Relaxed structures: In4TeSeS2

In In4TeSeS2, every In atom was replaced by Al, Ga, Hg or Pb. Each began in the structure of In4TeSeS2, and the atoms and the lattice relaxed within its symmetry.

Hg4TeSeS2 (Fmm2), held on the lattice of In4TeSeS2, relaxed in PBEsol (VASP):
{"group": "Fmm2", "cell": {"a": 6.743, "b": 11.346, "c": 11.198}, "sites": [["Hg", "8b", 0.25, 0.25, 0.3078], ["Hg", "8d", 0.2462, 0, 0.9844], ["S", "8c", 0, 0.1804, 0.9734], ["Se", "4a", 0, 0, 0.2906], ["Te", "4a", 0, 0, 0.6781]]}
